Relaxed structures: CdO

The crystal structure of CdO was changed from rocksalt to wurtzite or zinc blende. The composition was held, and the atoms and the lattice relaxed within each structure's symmetry.

CdO (Fm-3m), relaxed in AM05 (Quantum ESPRESSO):
{"group": "Fm-3m", "cell": {"a": 4.715}, "sites": [["Cd", "4a", 0, 0, 0], ["O", "4b", 0, 0, 0.5]]}

CdO (P63mc), relaxed in PBE (VASP):
{"group": "P6_3mc", "cell": {"a": 3.683, "c": 5.824}, "sites": [["Cd", "2b", "1/3", "2/3", 0.9996], ["O", "2b", "1/3", "2/3", 0.3853]]}

CdO (F-43m), relaxed in PBE (VASP):
{"group": "F-43m", "cell": {"a": 5.154}, "sites": [["Cd", "4a", 0, 0, 0], ["O", "4d", 0.25, 0.25, 0.75]]}

CdO (F-43m), relaxed in AM05 (Quantum ESPRESSO):
{"group": "F-43m", "cell": {"a": 5.086}, "sites": [["Cd", "4a", 0, 0, 0], ["O", "4d", 0.25, 0.25, 0.75]]}
